TiNi2Al5 (I4/mmm)

TiNi2Al5 was modelled from ZrNi2Al5 (I4/mmm) by replacing Zr by Ti.

Structure relaxed by r2SCAN in the program VASP. Also run on that structure: RPA@r2SCAN (VASP). Relaxed separately: the hybrid HSE06 (VASP).

Computing times, on virtual CPUs of a shared AMD EPYC server
Method | k-points | One run
r2SCAN (VASP) | 9×9×5 | not given
r2SCAN (GPAW) | 9×9×5 | 21 min on 8 CPUs
SCAN (VASP) | 9×9×5 | not given
HSE06 (VASP) | 8×8×4 | not given
RPA@r2SCAN (VASP) | n/a | not given
One run is the wall time to compute the 8-atom cell from scratch, at fixed geometry with those k-points, plus any analysis of its bands, orbitals and charges, which differs between methods. HSE06 (VASP) takes its exact exchange from every second k-point along each axis. The RPA's time for a cell covers about twenty starts of its program, on the primitive cell and several k-meshes, which count as one run.

The properties listed below are for a state with no moment on Ni. The RPA's numerical error is about 5 meV per atom in a crystal with a clear gap and 15 in one without, or at times three times that, so it doesn't resolve smaller differences. Its formation energies count from magnetic elements whose own energies can be 0.1 to 0.2 eV per atom off. HSE06 tends to make a metal's bands too wide and its moments too large, so a GGA is often nearer to measurement. The density of states is a broadened average over interpolated bands, and can be 20% or more from the value at the Fermi level itself. The k-mesh alone can make changes of about 3% in the density of states, so its trend here is hardly resolved.

data_TiNi2Al5
_symmetry_space_group_name_H-M 'I4/mmm'
_symmetry_Int_Tables_number 139
_cell_length_a 3.915
_cell_length_b 3.915
_cell_length_c 14.243
_cell_angle_alpha 90
_cell_angle_beta 90
_cell_angle_gamma 90
loop_
_atom_site_label
_atom_site_fract_x
_atom_site_fract_y
_atom_site_fract_z
Al1 0 0 0.5
Al2 0 0.5 0.1437
Ni1 0 0 0.2417
Ti1 0 0 0

Property | Method and value
Formation energy (eV/atom) | r2SCAN gives −0.587, HSE06 gives −0.618, RPA@r2SCAN gives −0.521
Volume per atom (Å³) | r2SCAN gives 13.64, HSE06 gives 13.65
Density of states at E_F (states/eV per atom) | r2SCAN gives 0.29, HSE06 gives 0.18

It has no band gap in r2SCAN, and the states at the Fermi level are mainly Ni d and Ti d. It has none in HSE06 either. The force field EAM disagrees on the volume per atom, giving 15.58 Å³.

At 0 K, SG4 in the program VASP finds no imaginary vibration at the zone centre.